Computed properties of InGa3Se3S (Pm)

The starting structure is that of GaSe (R3m), with 1/4 of the Se replaced by S and 1/4 of the Ga replaced by In in one ordered arrangement.

Method
r2SCAN+D3(BJ): meta-GGA DFT (VASP), gave the structure
G0W0@PBEsol: many-body GW (VASP), at the r2SCAN+D3(BJ) geometry
rev-vdW-DF2: plane-wave DFT (VASP), relaxed for itself

Computing times, on virtual CPUs of a shared Intel Xeon server
Method | k-points | One run
r2SCAN+D3(BJ) (VASP) | 4×7×3 | not given
r2SCAN+D3(BJ) (GPAW) | 4×7×3 | 4.8 min on 8 CPUs
rev-vdW-DF2 (VASP) | 4×7×3 | not given
r2SCAN+D4 (VASP) | 4×7×3 | not given
TASK (VASP) | 4×7×3 | not given
HSE06+D3 (VASP) | 3×4×2 | not given
G0W0@PBEsol (VASP) | 3×5×2 | not given
evGW0@r2SCAN (VASP) | 3×5×2 | not given
One run is the wall time to compute the 8-atom cell from scratch, at fixed geometry with those k-points, plus any analysis of its bands, orbitals and charges, which differs between methods. Semilocal runs correct the energies, forces and stresses of HSE06+D3 (VASP) for a coarse k-mesh, and a single run's time leaves them out.

The G0W0@PBEsol gap is rough, as its basis and k-mesh aren't fully converged. The formation energy's elemental references include the S8 molecule.

Structure
The crystal is monoclinic (Pm). Its primitive cell in fractional coordinates:
a, b, c = 6.538, 3.771, 8.409 Å; α, β, γ = 90°, 105.68°, 90°
S 0.7569 0 0.2784
Ga 0.0567 0 0.1743
Ga 0.5528 0.5 0.1508
Ga 0.442 0.5 0.8461
Se 0.5524 0 0.7032
Se 0.2792 0.5 0.3095
Se 0.0716 0.5 0.6856
In 0.9565 0 0.856

Stability
At 0 K, rev-vdW-DF2 finds no imaginary vibration at the zone centre.

Properties
Property | r2SCAN+D3(BJ) | G0W0@PBEsol | rev-vdW-DF2
Band gap (eV) | 1.28 | 1.72 | 0.58
Formation energy (eV/atom) | −0.680 | n/a | −0.560
Volume per atom (Å³) | 24.95 | n/a | 25.32
Bulk modulus (GPa) | n/a | n/a | 29
Harmonic-mean electron mass (m_e) | 0.170 | n/a | 0.107
Harmonic-mean hole mass (m_e) | 0.32 | n/a | 0.20

In r2SCAN+D3(BJ) the gap is direct. The self-consistent evGW0@r2SCAN in the program VASP gives a band gap of 2.02 eV.